Relaxed structures: Sc4SeS2

In Sc4SeS2, every S atom was replaced by O or Te. Each began in the structure of Sc4SeS2, and the atoms and the lattice relaxed within its symmetry.

Sc4SeS2 (R-3m), relaxed in r2SCAN (VASP):
{"group": "R-3m", "cell": {"a": 3.669, "c": 35.835}, "sites": [["S", "6c", 0, 0, 0.4223], ["Sc", "6c", 0, 0, 0.1304], ["Sc", "6c", 0, 0, 0.2842], ["Se", "3a", 0, 0, 0]]}

Sc4SeS2 (R-3m), relaxed in PBEsol (VASP):
{"group": "R-3m", "cell": {"a": 3.621, "c": 35.382}, "sites": [["S", "6c", 0, 0, 0.4228], ["Sc", "6c", 0, 0, 0.1301], ["Sc", "6c", 0, 0, 0.284], ["Se", "3a", 0, 0, 0]]}

Sc4SeO2 (R-3m), relaxed in PBEsol (VASP):
{"group": "R-3m", "cell": {"a": 3.33, "c": 33.059}, "sites": [["O", "6c", 0, 0, 0.423], ["Sc", "6c", 0, 0, 0.1264], ["Sc", "6c", 0, 0, 0.2769], ["Se", "3a", 0, 0, 0]]}

Sc4SeTe2 (R-3m), relaxed in r2SCAN (VASP):
{"group": "R-3m", "cell": {"a": 3.896, "c": 39.276}, "sites": [["Sc", "6c", 0, 0, 0.1358], ["Sc", "6c", 0, 0, 0.2942], ["Se", "3a", 0, 0, 0], ["Te", "6c", 0, 0, 0.4198]]}
